Relaxed structures from a DFT study of Si on O's site in HfO2 (Pca21)

They can include metastable forms and reference structures, such as a clean host or a free molecule. Learned potentials proposed many of the starting structures, and made any amorphous part.

A periodic cell (Hf64O127Si, charge +4), relaxed in r2SCAN:
192
Lattice="0 10.0601 10.1175 0 10.0601 -10.1175 -10.4923 10.0601 0" pbc="T T T"
O -1.201 10.29 -8.855
O -3.875 14.883 -8.85
O -6.483 15.309 -8.842
O -1.977 12.848 -8.385
O -7.211 18.024 -8.261
Hf -0.212 8.873 -7.577
Hf -2.861 11.176 -7.561
Hf -5.446 13.917 -7.573
Hf -8.052 16.268 -7.576
O -1.429 10.245 -6.32
O -4.062 14.906 -6.303
O -6.682 15.274 -6.318
O -9.267 19.97 -6.332
O -6.625 20.241 -6.256
O -0.708 7.899 -5.779
O -3.357 12.233 -5.773
O -5.972 12.919 -5.756
O -0.797 12.899 -5.781
O -8.587 17.263 -5.76
O -3.368 17.296 -5.795
O -5.96 17.919 -5.765
Hf -10.333 16.26 -5.052
Hf -2.462 8.885 -5.039
Hf -5.097 11.24 -5.044
Hf -7.711 13.916 -5.047
Hf -2.528 13.89 -4.953
Hf -5.092 16.253 -5.033
Hf -7.687 18.877 -4.974
Hf -10.372 21.285 -5.045
O -1.203 5.227 -3.787
O -3.84 9.881 -3.785
O -6.474 10.247 -3.785
O -1.203 10.272 -3.801
O -9.094 14.899 -3.775
O -3.851 14.914 -3.752
O -6.47 15.275 -3.79
O -1.199 15.256 -3.773
O -3.826 19.931 -3.785
O -9.09 19.957 -3.81
O -6.448 20.305 -3.768
O -9.732 22.356 -3.371
O -1.92 17.934 -3.255
O -1.911 7.908 -3.245
O -4.542 12.248 -3.246
O -7.181 12.932 -3.197
O -1.921 12.906 -3.214
O -9.779 17.28 -3.243
O -4.544 17.266 -3.231
O -7.161 17.948 -3.209
O -7.123 22.96 -3.218
Hf -0.174 3.858 -2.522
Hf -2.784 6.228 -2.527
Hf -5.427 8.894 -2.52
Hf -0.173 8.896 -2.527
Hf -8.044 11.229 -2.524
Hf -2.812 11.225 -2.503
Hf -5.417 13.926 -2.521
Hf -0.167 13.913 -2.505
Hf -8.06 16.268 -2.526
Hf -2.803 16.277 -2.491
Hf -5.396 18.948 -2.496
Hf -8.041 21.276 -2.508
O -1.407 5.22 -1.278
O -4.045 9.866 -1.258
O -1.42 10.235 -1.268
O -6.648 15.307 -1.285
O -1.416 15.28 -1.252
O -9.281 19.938 -1.274
O -4.022 19.936 -1.251
O -6.655 20.321 -1.254
O -9.29 24.974 -1.271
O -6.67 10.252 -1.243
O -9.273 14.905 -1.227
O -4.047 14.898 -1.235
O -0.716 2.869 -0.675
O -3.34 7.204 -0.705
O -5.981 7.885 -0.711
O -0.71 7.88 -0.715
O -8.621 12.223 -0.651
O -3.346 12.231 -0.702
O -5.982 12.915 -0.686
O -0.715 12.907 -0.727
O -8.586 17.254 -0.688
O -3.337 17.262 -0.697
O -5.951 17.954 -0.694
O -0.719 17.957 -0.726
O -8.593 22.307 -0.747
O -3.353 22.305 -0.745
O -5.948 22.991 -0.692
O -8.588 27.327 -0.72
Hf -2.513 3.885 -0.07
Hf -10.391 11.163 -0.129
Hf -7.682 13.945 -0.127
Hf -5.099 6.191 -0.008
Hf -7.7 8.863 -0.012
Hf -2.465 8.895 0.012
Hf -5.055 11.233 0.001
Hf -2.451 13.921 0.013
Hf -10.343 16.306 -0.001
Hf -5.076 16.266 0.029
Hf -2.459 18.94 0
Hf -7.694 18.965 -0.008
Hf -10.327 21.295 0.019
Hf -5.087 21.3 0.02
Hf -7.712 23.977 0.019
Hf -10.338 26.323 0.01
O -1.334 5.3 1.232
O -9.134 9.989 1.233
O -3.835 9.882 1.274
O -6.431 10.239 1.284
O -1.212 10.246 1.263
O -3.824 14.903 1.291
O -6.462 15.199 1.263
O -1.214 15.287 1.276
O -9.089 19.909 1.267
O -3.846 19.91 1.273
O -6.469 20.307 1.271
O -9.094 24.977 1.267
O -9.017 14.738 1.355
O -4.578 7.2 1.793
O -1.932 7.907 1.833
O -4.614 12.24 1.829
O -1.931 12.917 1.815
O -9.793 17.184 1.836
O -4.557 17.246 1.837
O -7.158 17.955 1.796
O -1.93 17.971 1.814
O -9.79 22.29 1.811
O -4.561 22.274 1.835
O -7.178 22.981 1.815
O -9.787 27.36 1.798
O -7.371 12.907 1.926
Hf -2.887 6.267 2.534
Hf -0.179 8.887 2.533
Hf -2.793 11.241 2.545
Hf -0.175 13.914 2.543
Hf -7.991 16.347 2.549
Hf -2.783 16.269 2.539
Hf -5.42 18.952 2.538
Hf -8.05 21.292 2.542
Hf -0.665 3.935 2.574
Hf -5.377 8.854 2.569
Hf -7.909 10.912 2.562
Si -8.814 13.401 2.638
Hf -5.342 13.955 2.589
O -9.198 14.717 3.718
O -4.033 9.882 3.805
O -1.409 10.24 3.782
O -4.022 14.916 3.812
O -6.65 15.267 3.812
O -1.416 15.283 3.802
O -9.284 19.909 3.796
O -4.053 19.926 3.805
O -6.668 20.299 3.802
O -9.291 24.971 3.798
O -1.479 5.266 3.857
O -8.506 12.372 4.08
O -3.319 12.24 4.345
O -8.584 17.203 4.338
O -5.98 17.93 4.327
O -0.701 7.885 4.363
O -5.925 12.912 4.367
O -0.702 12.919 4.353
O -3.327 17.272 4.35
O -8.581 22.283 4.355
Hf -2.454 8.894 5.063
Hf -5.042 11.235 5.098
Hf -2.433 13.92 5.083
Hf -10.335 16.296 5.119
Hf -5.048 16.296 5.084
Hf -7.704 18.948 5.067
Hf -10.319 21.291 5.065
Hf -7.583 13.953 5.215
O -1.217 10.246 6.316
O -9.048 14.945 6.304
O -3.813 14.916 6.337
O -9.082 19.929 6.319
O -6.412 15.273 6.356
O -4.522 12.238 6.872
O -1.907 12.927 6.893
O -9.794 17.264 6.857
O -4.534 17.283 6.874
O -7.166 17.942 6.867
O -9.798 22.273 6.91
Hf -0.187 8.876 7.562
Hf -2.804 11.24 7.583
Hf -5.379 13.906 7.633
Hf -8.032 16.277 7.621
O -1.405 10.256 8.835
O -9.289 19.907 8.825
O -4.027 14.915 8.853
O -6.658 15.275 8.862

A periodic cell (Hf64O127Si, charge -1, atomic moments summing to 0.6 μB), relaxed in r2SCAN:
192
Lattice="0 10.0601 10.1175 0 10.0601 -10.1175 -10.4923 10.0601 0" pbc="T T T"
O -1.265 10.246 -8.943
O -3.89 14.911 -8.873
O -6.474 15.284 -8.861
O -9.034 19.818 -8.925
O -2.063 13.069 -8.256
O -7.14 17.931 -8.297
Hf -0.132 8.966 -7.602
Hf -2.795 11.271 -7.597
Hf -5.43 13.924 -7.592
Hf -8.053 16.271 -7.577
O -1.445 10.204 -6.336
O -4.06 14.918 -6.329
O -6.666 15.26 -6.329
O -9.136 19.728 -6.293
O -0.691 7.887 -5.778
O -3.305 12.232 -5.759
O -5.949 12.917 -5.776
O -3.367 17.299 -5.792
O -5.952 17.915 -5.78
O -8.53 17.179 -5.711
O -8.436 22.194 -5.637
O -0.686 13.104 -5.489
Hf -10.282 21.349 -5.175
Hf -2.441 8.884 -5.061
Hf -5.066 11.242 -5.064
Hf -7.703 13.919 -5.061
Hf -10.318 16.275 -5.06
Hf -2.467 13.925 -5.004
Hf -5.082 16.252 -5.041
Hf -7.682 18.908 -5.023
O -1.212 5.22 -3.805
O -3.836 9.871 -3.806
O -6.449 10.247 -3.809
O -1.213 10.29 -3.832
O -9.086 14.883 -3.785
O -3.855 14.919 -3.774
O -6.469 15.275 -3.784
O -9.093 19.93 -3.799
O -3.826 19.939 -3.796
O -6.45 20.301 -3.778
O -9.067 24.975 -3.775
O -1.222 15.323 -3.746
O -7.166 12.909 -3.259
O -1.927 17.941 -3.266
O -1.912 7.9 -3.248
O -4.553 12.231 -3.245
O -9.795 17.259 -3.231
O -4.545 17.272 -3.242
O -7.167 17.934 -3.2
O -9.786 22.296 -3.222
O -7.153 22.994 -3.212
O -1.981 12.973 -3.143
Hf -0.169 8.929 -2.572
Hf -8.025 11.211 -2.567
Hf -0.183 3.854 -2.541
Hf -2.784 6.21 -2.534
Hf -5.405 8.885 -2.543
Hf -2.79 11.233 -2.537
Hf -5.438 13.908 -2.511
Hf -0.181 13.907 -2.533
Hf -8.056 16.247 -2.517
Hf -2.804 16.264 -2.507
Hf -5.423 18.945 -2.508
Hf -8.063 21.295 -2.55
O -1.405 5.218 -1.281
O -4.026 9.865 -1.275
O -6.64 10.256 -1.278
O -1.409 10.257 -1.285
O -4.059 14.894 -1.256
O -9.284 19.93 -1.275
O -4.048 19.937 -1.265
O -6.669 20.313 -1.263
O -9.294 24.959 -1.259
O -9.302 14.889 -1.25
O -6.691 15.256 -1.246
O -1.426 15.285 -1.241
O -0.758 2.826 -0.784
O -5.93 7.869 -0.756
O -8.591 12.216 -0.768
O -3.319 7.199 -0.721
O -0.704 7.911 -0.722
O -3.335 12.223 -0.703
O -5.976 12.911 -0.703
O -0.701 12.926 -0.698
O -3.346 17.249 -0.709
O -8.578 17.262 -0.71
O -5.955 17.945 -0.701
O -0.703 17.942 -0.737
O -8.567 22.285 -0.709
O -3.338 22.292 -0.713
O -5.945 22.989 -0.703
O -8.557 27.287 -0.698
Hf -10.324 11.187 -0.197
Hf -2.466 3.862 0.003
Hf -5.084 6.183 -0.017
Hf -7.668 8.855 -0.026
Hf -2.446 8.891 -0.006
Hf -5.063 11.231 -0.007
Hf -7.735 13.879 0.04
Hf -2.453 13.916 0.002
Hf -5.09 16.249 0.015
Hf -10.323 16.297 -0.027
Hf -2.465 18.935 0.003
Hf -7.7 18.956 -0.007
Hf -10.316 21.3 -0.008
Hf -5.087 21.294 0.005
Hf -7.71 23.976 0.004
Hf -10.324 26.33 0.02
O -1.308 5.358 1.222
O -1.205 10.261 1.247
O -3.82 9.877 1.257
O -6.408 10.196 1.254
O -9.109 14.944 1.29
O -3.837 14.904 1.264
O -6.474 15.254 1.276
O -1.212 15.277 1.268
O -9.082 19.931 1.251
O -3.846 19.933 1.261
O -6.467 20.308 1.26
O -9.086 24.957 1.268
O -4.549 7.208 1.775
O -1.945 7.935 1.844
O -4.554 12.226 1.816
O -7.196 12.865 1.823
O -1.926 12.923 1.815
O -9.808 17.265 1.828
O -4.548 17.262 1.811
O -7.168 17.955 1.81
O -1.904 17.952 1.797
O -9.792 22.29 1.812
O -4.573 22.274 1.826
O -7.176 22.983 1.811
O -9.791 27.321 1.842
Si -10.203 11.993 2.213
Hf -2.862 6.243 2.518
Hf -5.388 8.864 2.546
Hf -0.179 8.902 2.526
Hf -2.793 11.238 2.523
Hf -5.431 13.903 2.542
Hf -0.174 13.921 2.529
Hf -2.785 16.278 2.523
Hf -5.409 18.959 2.524
Hf -8.046 21.295 2.524
Hf -0.247 4.24 2.617
Hf -7.911 11.078 2.558
Hf -8.028 16.292 2.551
O -4.008 9.873 3.79
O -6.564 10.205 3.838
O -1.407 10.266 3.776
O -4.044 14.902 3.783
O -9.274 14.973 3.85
O -6.667 15.271 3.799
O -1.421 15.279 3.785
O -9.283 19.945 3.768
O -4.042 19.95 3.781
O -6.658 20.312 3.782
O -9.295 24.943 3.796
O -1.493 5.341 3.866
O -3.325 12.232 4.336
O -0.705 12.923 4.337
O -8.575 17.294 4.347
O -3.327 17.263 4.329
O -5.945 17.945 4.329
O -8.57 22.291 4.338
O -0.69 7.926 4.369
O -5.924 12.925 4.355
Hf -2.452 8.899 5.046
Hf -2.453 13.923 5.047
Hf -7.685 18.956 5.049
Hf -10.321 21.296 5.045
Hf -5.059 11.228 5.069
Hf -7.691 13.897 5.092
Hf -10.325 16.313 5.133
Hf -5.068 16.261 5.053
O -1.212 10.254 6.298
O -3.826 14.905 6.314
O -6.441 15.278 6.325
O -9.078 19.934 6.276
O -1.925 12.916 6.843
O -4.542 12.232 6.876
O -9.77 17.269 6.893
O -4.529 17.264 6.856
O -7.16 17.948 6.864
O -9.794 22.273 6.87
Hf -0.193 8.879 7.558
Hf -2.803 11.245 7.584
Hf -5.414 13.914 7.594
Hf -8.027 16.258 7.605
O -1.437 10.201 8.793
O -4.03 14.905 8.839
O -6.655 15.269 8.849
O -9.229 19.854 8.768

A periodic cell (Hf64O127Si, charge +1, atomic moments summing to 0.7 μB), relaxed in r2SCAN:
192
Lattice="0 10.0601 10.1175 0 10.0601 -10.1175 -10.4923 10.0601 0" pbc="T T T"
O -3.824 14.86 -8.854
O -6.451 15.281 -8.86
O -9.083 19.937 -8.917
O -1.149 10.424 -8.815
O -7.166 17.947 -8.299
O -1.731 12.798 -8.169
Si -0.168 11.834 -8.051
Hf -0.14 8.89 -7.554
Hf -5.431 13.933 -7.585
Hf -8.043 16.265 -7.581
Hf -2.938 11.179 -7.519
O -1.485 10.19 -6.303
O -4.045 14.912 -6.326
O -6.657 15.27 -6.333
O -9.184 19.766 -6.281
O -0.7 7.873 -5.778
O -3.346 12.235 -5.754
O -5.959 12.916 -5.79
O -3.353 17.285 -5.793
O -5.952 17.937 -5.782
O -8.526 22.256 -5.754
O -8.545 17.198 -5.736
O -0.687 13.066 -5.608
Hf -10.316 21.322 -5.16
Hf -7.701 13.921 -5.067
Hf -10.314 16.26 -5.061
Hf -2.46 8.863 -5.022
Hf -5.1 11.254 -5.028
Hf -2.455 13.922 -5.02
Hf -5.081 16.263 -5.047
Hf -7.689 18.913 -5.032
O -1.218 5.226 -3.81
O -3.839 9.876 -3.795
O -6.455 10.235 -3.801
O -1.207 10.273 -3.815
O -9.088 14.879 -3.789
O -3.85 14.908 -3.785
O -6.468 15.278 -3.791
O -1.217 15.302 -3.772
O -9.089 19.937 -3.8
O -3.831 19.936 -3.798
O -6.453 20.297 -3.802
O -9.062 24.978 -3.769
O -7.154 12.904 -3.277
O -1.919 17.933 -3.265
O -9.78 22.305 -3.267
O -1.909 7.894 -3.241
O -4.558 12.231 -3.23
O -1.957 12.95 -3.194
O -9.791 17.259 -3.242
O -4.539 17.268 -3.249
O -7.166 17.94 -3.212
O -7.149 22.976 -3.241
Hf -0.177 3.864 -2.563
Hf -0.162 8.92 -2.557
Hf -8 11.202 -2.595
Hf -2.792 6.208 -2.544
Hf -5.406 8.878 -2.527
Hf -2.789 11.234 -2.526
Hf -5.433 13.919 -2.513
Hf -0.169 13.905 -2.533
Hf -2.799 16.249 -2.529
Hf -8.055 16.256 -2.522
Hf -5.421 18.944 -2.523
Hf -8.063 21.294 -2.547
O -1.413 5.22 -1.286
O -4.026 9.861 -1.268
O -6.637 10.256 -1.276
O -1.408 10.252 -1.277
O -4.051 14.91 -1.264
O -6.683 15.269 -1.256
O -1.419 15.289 -1.255
O -9.28 19.933 -1.274
O -4.04 19.938 -1.27
O -6.659 20.316 -1.275
O -9.284 24.954 -1.259
O -9.302 14.893 -1.249
O -0.756 2.848 -0.803
O -8.571 12.226 -0.795
O -3.324 7.191 -0.723
O -5.943 7.87 -0.735
O -0.705 7.899 -0.721
O -3.338 12.23 -0.708
O -5.973 12.923 -0.698
O -0.703 12.922 -0.713
O -8.58 17.261 -0.707
O -3.338 17.268 -0.724
O -5.95 17.947 -0.709
O -0.699 17.955 -0.722
O -8.572 22.291 -0.724
O -3.318 22.292 -0.707
O -5.942 22.978 -0.717
O -8.553 27.289 -0.688
Hf -10.284 11.208 -0.336
Hf -2.455 3.884 -0.051
Hf -5.072 6.191 -0.011
Hf -7.681 8.875 -0.01
Hf -2.449 8.891 -0.007
Hf -5.075 11.229 -0.005
Hf -7.723 13.898 0.014
Hf -2.451 13.917 0
Hf -5.095 16.248 0.009
Hf -10.321 16.296 -0.015
Hf -2.469 18.902 -0.019
Hf -7.698 18.962 -0.019
Hf -10.32 21.299 -0.002
Hf -5.08 21.291 -0.014
Hf -7.702 23.969 0.005
Hf -10.313 26.319 0.004
O -1.276 5.246 1.235
O -3.834 9.871 1.259
O -6.449 10.226 1.258
O -1.21 10.252 1.252
O -9.094 14.92 1.301
O -3.834 14.909 1.257
O -6.47 15.252 1.269
O -1.212 15.292 1.265
O -9.078 19.927 1.251
O -3.835 19.911 1.259
O -6.452 20.313 1.257
O -9.078 24.963 1.266
O -4.555 7.191 1.788
O -1.931 7.902 1.821
O -4.575 12.229 1.813
O -7.279 12.88 1.824
O -1.929 12.923 1.809
O -9.812 17.242 1.834
O -4.542 17.262 1.8
O -7.172 17.954 1.797
O -1.906 18.002 1.789
O -9.789 22.295 1.807
O -4.515 22.308 1.807
O -7.158 22.976 1.807
O -9.789 27.326 1.832
Hf -2.846 6.238 2.523
Hf -5.416 8.88 2.53
Hf -0.179 8.897 2.527
Hf -2.805 11.239 2.522
Hf -5.437 13.902 2.54
Hf -0.177 13.92 2.527
Hf -2.79 16.276 2.518
Hf -5.441 18.932 2.523
Hf -8.052 21.295 2.529
Hf -0.16 4.218 2.645
Hf -8.026 11.139 2.575
Hf -8.017 16.297 2.551
O -1.447 5.32 3.831
O -4.04 9.875 3.789
O -6.637 10.236 3.789
O -1.425 10.258 3.777
O -4.047 14.904 3.769
O -6.664 15.272 3.798
O -1.423 15.279 3.78
O -9.298 19.95 3.764
O -4.093 19.94 3.802
O -6.678 20.306 3.788
O -9.289 24.945 3.79
O -9.239 14.977 3.872
O -3.336 12.234 4.33
O -5.948 12.92 4.343
O -0.707 12.925 4.338
O -8.582 17.299 4.336
O -3.333 17.263 4.322
O -5.961 17.929 4.314
O -8.579 22.292 4.348
O -0.695 7.927 4.371
Hf -2.463 8.899 5.047
Hf -2.457 13.919 5.04
Hf -5.074 16.254 5.049
Hf -7.694 18.95 5.049
Hf -10.33 21.293 5.044
Hf -5.073 11.23 5.06
Hf -7.69 13.906 5.09
Hf -10.316 16.327 5.135
O -1.22 10.253 6.308
O -3.833 14.902 6.31
O -6.443 15.272 6.323
O -9.085 19.93 6.267
O -1.924 12.92 6.84
O -4.538 12.227 6.871
O -9.768 17.264 6.897
O -4.527 17.265 6.852
O -7.156 17.942 6.863
O -9.8 22.253 6.899
Hf -0.193 8.865 7.547
Hf -2.805 11.245 7.574
Hf -5.415 13.908 7.586
Hf -8.016 16.257 7.615
O -9.196 19.824 8.747
O -1.429 10.202 8.82
O -4.01 14.883 8.846
O -6.64 15.265 8.851

A periodic cell (Hf64O127Si, charge +3, atomic moments summing to 0.6 μB), relaxed in r2SCAN:
192
Lattice="0 10.0601 10.1175 0 10.0601 -10.1175 -10.4923 10.0601 0" pbc="T T T"
O -1.065 10.342 -8.876
O -3.835 14.86 -8.851
O -6.467 15.3 -8.846
O -7.19 17.965 -8.276
O -1.729 12.704 -8.069
Si -0.458 11.562 -7.851
Hf -5.46 13.966 -7.565
Hf -8.026 16.242 -7.584
Hf -0.102 8.74 -7.545
Hf -3.128 11.215 -7.476
O -1.304 10.512 -6.51
O -4.033 14.903 -6.316
O -6.661 15.283 -6.312
O -9.215 19.852 -6.299
O -0.722 7.949 -5.771
O -5.97 12.922 -5.772
O -8.598 17.253 -5.782
O -3.342 17.271 -5.792
O -5.959 17.933 -5.765
O -3.392 12.243 -5.712
O -8.515 22.291 -5.748
O -0.66 13.062 -5.623
Hf -2.481 8.859 -4.987
Hf -5.145 11.263 -4.968
Hf -7.709 13.916 -5.049
Hf -2.453 13.933 -5.007
Hf -10.317 16.251 -5.047
Hf -5.075 16.262 -5.033
Hf -7.686 18.918 -5.028
Hf -10.247 21.352 -5.044
O -1.206 10.245 -3.884
O -1.22 5.232 -3.795
O -3.847 9.878 -3.77
O -6.474 10.229 -3.765
O -9.103 14.899 -3.791
O -3.851 14.897 -3.776
O -6.475 15.281 -3.781
O -1.23 15.298 -3.784
O -3.831 19.928 -3.787
O -9.071 19.951 -3.789
O -6.449 20.299 -3.784
O -9.071 24.974 -3.768
O -1.931 7.9 -3.257
O -7.165 12.906 -3.261
O -9.793 17.277 -3.256
O -1.922 17.933 -3.252
O -4.577 12.227 -3.193
O -1.944 12.928 -3.217
O -4.54 17.26 -3.242
O -7.173 17.941 -3.219
O -9.775 22.301 -3.222
O -7.151 22.976 -3.233
Hf -8.012 11.206 -2.567
Hf -0.18 3.863 -2.541
Hf -2.802 6.207 -2.544
Hf -5.422 8.871 -2.497
Hf -0.162 8.917 -2.545
Hf -2.808 11.244 -2.505
Hf -5.438 13.931 -2.495
Hf -0.177 13.918 -2.524
Hf -8.058 16.263 -2.511
Hf -2.805 16.251 -2.521
Hf -5.418 18.937 -2.52
Hf -8.032 21.292 -2.514
O -1.423 5.228 -1.278
O -4.034 9.862 -1.25
O -1.409 10.248 -1.301
O -4.047 14.912 -1.254
O -6.677 15.28 -1.253
O -1.413 15.281 -1.261
O -9.279 19.924 -1.267
O -4.034 19.924 -1.261
O -6.652 20.307 -1.261
O -9.276 24.94 -1.264
O -6.654 10.258 -1.244
O -9.302 14.903 -1.246
O -8.578 12.237 -0.753
O -0.751 2.864 -0.744
O -3.338 7.192 -0.72
O -5.962 7.881 -0.704
O -0.714 7.886 -0.74
O -3.335 12.229 -0.7
O -5.971 12.927 -0.684
O -0.706 12.919 -0.711
O -8.591 17.252 -0.693
O -3.336 17.264 -0.708
O -5.956 17.943 -0.703
O -0.709 17.947 -0.705
O -8.565 22.276 -0.699
O -3.326 22.277 -0.683
O -5.952 22.972 -0.716
O -8.565 27.297 -0.686
Hf -10.282 11.215 -0.301
Hf -2.488 3.899 -0.079
Hf -5.076 6.199 -0.008
Hf -7.689 8.88 0.017
Hf -2.452 8.892 -0.006
Hf -5.077 11.229 0.012
Hf -7.712 13.913 0.011
Hf -2.452 13.914 0.013
Hf -5.095 16.248 0.017
Hf -10.338 16.283 0.002
Hf -2.469 18.896 -0.011
Hf -7.707 18.952 -0.004
Hf -10.32 21.297 0.008
Hf -5.103 21.274 -0.028
Hf -7.702 23.961 0.013
Hf -10.315 26.289 -0.026
O -9.068 10.011 1.232
O -1.214 10.241 1.246
O -1.265 5.15 1.259
O -3.828 9.865 1.274
O -6.434 10.228 1.286
O -9.119 14.858 1.314
O -3.842 14.902 1.266
O -6.481 15.259 1.276
O -1.219 15.303 1.269
O -9.085 19.915 1.264
O -3.86 19.913 1.274
O -6.464 20.311 1.274
O -9.088 24.951 1.265
O -4.56 7.183 1.801
O -1.917 7.87 1.797
O -4.574 12.229 1.826
O -7.283 12.893 1.83
O -1.927 12.927 1.819
O -9.815 17.218 1.835
O -4.54 17.26 1.817
O -7.177 17.944 1.809
O -1.907 18.014 1.834
O -9.794 22.286 1.819
O -4.573 22.341 1.796
O -7.175 22.992 1.83
O -9.765 27.292 1.787
Hf -2.839 6.229 2.526
Hf -5.402 8.874 2.544
Hf -0.176 8.892 2.53
Hf -2.803 11.237 2.533
Hf -0.177 13.916 2.533
Hf -8.033 16.275 2.549
Hf -2.806 16.258 2.531
Hf -5.473 18.904 2.541
Hf -8.054 21.292 2.542
Hf -7.962 11.166 2.607
Hf -5.43 13.909 2.551
Hf -0.157 4.108 2.663
O -1.398 5.286 3.788
O -4.035 9.871 3.802
O -6.625 10.234 3.816
O -1.419 10.253 3.778
O -4.038 14.91 3.776
O -6.661 15.28 3.805
O -1.408 15.306 3.795
O -9.297 19.941 3.779
O -4.078 19.921 3.847
O -6.676 20.305 3.813
O -9.283 24.958 3.795
O -9.25 14.962 3.853
O -3.327 12.233 4.346
O -5.941 12.92 4.349
O -8.579 17.285 4.341
O -5.964 17.932 4.335
O -0.7 7.915 4.368
O -0.702 12.934 4.353
O -3.327 17.265 4.355
O -8.585 22.29 4.366
Hf -2.459 8.897 5.054
Hf -5.059 11.233 5.079
Hf -7.675 13.932 5.103
Hf -2.45 13.917 5.057
Hf -10.31 16.323 5.128
Hf -5.077 16.255 5.066
Hf -7.707 18.945 5.069
Hf -10.333 21.289 5.053
O -1.225 10.25 6.316
O -3.836 14.902 6.317
O -6.446 15.277 6.335
O -9.093 19.932 6.29
O -4.537 12.225 6.889
O -1.928 12.928 6.87
O -9.776 17.256 6.902
O -4.541 17.265 6.872
O -7.163 17.94 6.877
O -9.809 22.252 6.931
Hf -0.196 8.861 7.557
Hf -2.805 11.237 7.584
Hf -5.422 13.907 7.594
Hf -8.019 16.259 7.621
O -1.416 10.215 8.832
O -4.011 14.883 8.846
O -9.219 19.841 8.779
O -6.637 15.271 8.865
